Crystal record: HfTaTiVSi8 (Cm)

This crystal was derived from Hf2TiVSi8 (Cm; itself made from TiSi2 by substitution) by replacing 50% of the Hf by Ta in an ordered pattern.

How was it computed?
PBEsol: plane-wave DFT (VASP), gave the structure
PET-MAD-S 1.6: machine-learned potential, relaxed for itself
r2SCAN: meta-GGA DFT (VASP), at the PBEsol geometry

Computing times, on virtual CPUs of a shared server
Method | k-points | One run
PBEsol (VASP) | 9×5×9 | 3.2 min on 8 CPUs
r2SCAN (VASP) | 9×5×9 | 5 min on 12 CPUs
PET-MAD-S 1.6 | n/a | under 1 s on 1 CPU
One run is the wall time to compute the 12-atom cell from scratch, at fixed geometry with those k-points, plus any analysis of its bands, orbitals and charges, which differs between methods.

The density of states is a broadened average over interpolated bands, and can be 20% or more from the value at the Fermi level itself.

Where are the atoms?
The crystal is monoclinic (Cm). Its primitive cell in POSCAR format:
HfTaTiVSi8
1.0
0 3.5459 0
-3.3327 0 6.3296
4.332 -1.773 6.3344
Si Ti V Ta Hf
8 1 1 1 1
Direct
0.4387 0.6957 0.8774
0.5579 0.8253 0.1158
0.7555 0.365 0.511
0.2551 0.1165 0.5101
0.436 0.1803 0.8721
0.5561 0.3106 0.1122
0.7504 0.8784 0.5007
0.2501 0.6288 0.5003
0.1059 0.0196 0.2117
0.8936 0.9792 0.7871
0.8972 0.4796 0.7943
0.1036 0.5209 0.2073

What is known of its stability?
At 0 K, PET-MAD-S 1.6 finds no imaginary vibration in a supercell of 24 atoms.

What does the calculation predict?
Method | Formation energy (eV/atom) | Volume per atom (Å³) | Bulk modulus (GPa) | Density of states within 0.4 eV of E_F (states/eV per atom)
PBEsol | −0.499 | 14.34 | n/a | 0.45
PET-MAD-S 1.6 | −0.416 | 14.42 | 139 | n/a
r2SCAN | n/a | n/a | n/a | 0.41

It has no band gap in PBEsol.